Crystal record: La2Lu4CuAg (I4mm)

La2Lu4CuAg was built from LaY2Cu (P4mm) by replacing Y by Lu, then replacing 50% of the Cu by Ag in an ordered pattern.

r2SCAN: meta-GGA DFT, gave the structure
HSE06: hybrid DFT, relaxed for itself
PBEsol: plane-wave DFT, relaxed for itself
PET-OMat-S: machine-learned potential, relaxed for itself

Computing times, on virtual CPUs of a shared Intel Xeon server
Method | k-points | One run
r2SCAN | 7×7×7 | 3.4 min on 1 CPU
PBEsol | 7×7×7 | 1.9 min on 1 CPU
r2SCAN+SOC | 7×7×7 | 2.6 min on 4 CPUs
HSE06 | 6×6×6 | 2.2 min on 8 CPUs
PET-OMat-S | n/a | under 1 s on 1 CPU
One run is the wall time to compute the 8-atom cell from scratch, at fixed geometry with those k-points, plus any analysis of its bands, orbitals and charges, which differs between methods.

HSE06 tends to make a metal's bands too wide and its moments too large, so a GGA is often nearer to measurement. The density of states is a broadened average over interpolated bands, and can be 20% or more from the value at the Fermi level itself.

Tetragonal, I4mm (No. 107), with a = 5.001 Å, c = 17.643 Å
Ag 2a (0, 0, 0.1149)
Cu 2a (0, 0, 0.6213)
Lu 4b (0, 1/2, 0.2029), 2a (0, 0, 0.3412), 2a (0, 0, 0.8392)
La 4b (0, 1/2, 0.4933)

Property | r2SCAN | HSE06 | PBEsol | PET-OMat-S
Formation energy (eV/atom) | −0.055 | −0.068 | −0.047 | −0.087
Volume per atom (Å³) | 27.58 | 28.62 | 26.06 | 27.75
Bulk modulus (GPa) | n/a | 45 | 50 | 46
Density of states within 0.4 eV of E_F (states/eV per atom) | 1.26 | 1.05 | 1.28 | n/a
Shear modulus (GPa) | n/a | 22 | 23 | 20
Debye temperature from elasticity (K) | n/a | 175 | 177 | 167

It has no band gap in r2SCAN. It has none in HSE06 either.

At 0 K, r2SCAN finds no imaginary vibration at the zone centre. Its r2SCAN energy of mixing from LaLu2Cu and LaLu2Ag in the P4mm structure is +11 meV/atom.